Ir2Se3Te (P3m1)

This crystal was modelled from Ru2Se3Te (P3m1; itself made from Mo2Se3Te by substitution) by replacing Ru by Ir.

VASP relaxed the cell in PBE+D3(BJ), with PBE PAW potentials (Se, Te, Ir), a 450 eV cutoff, Gaussian smearing of 0.1 eV.

Computing times, on virtual CPUs of a shared server
Method | k-points | One run
PBE+D3(BJ) (VASP) | 12×12×3 | 86 s on 1 CPU
One run is the wall time to compute the 6-atom cell from scratch, at fixed geometry with those k-points, plus any analysis of its bands, orbitals and charges, which differs between methods.

A machine-learned potential finds that this structure, once disturbed, distorts and gains at least 63 meV per atom. The density of states is a broadened average over interpolated bands, and can be 20% or more from the value at the Fermi level itself.

Trigonal, P3m1 (No. 156), with a = 3.550 Å, c = 11.578 Å
Se 1a (0, 0, 0.8747), 1a (0, 0, 0.6188), 1b (1/3, 2/3, 0.3852)
Ir 1b (1/3, 2/3, 0.7472), 1a (0, 0, 0.2632)
Te 1b (1/3, 2/3, 0.1109)

In PBE+D3(BJ) it is unstable against its elements.

Property | PBE+D3(BJ)
Formation energy (eV/atom) | 0.053
Volume per atom (Å³) | 21.06
Density of states at E_F (states/eV per atom) | 0.72

It has no band gap in PBE+D3(BJ), and the states at the Fermi level are mainly Ir d.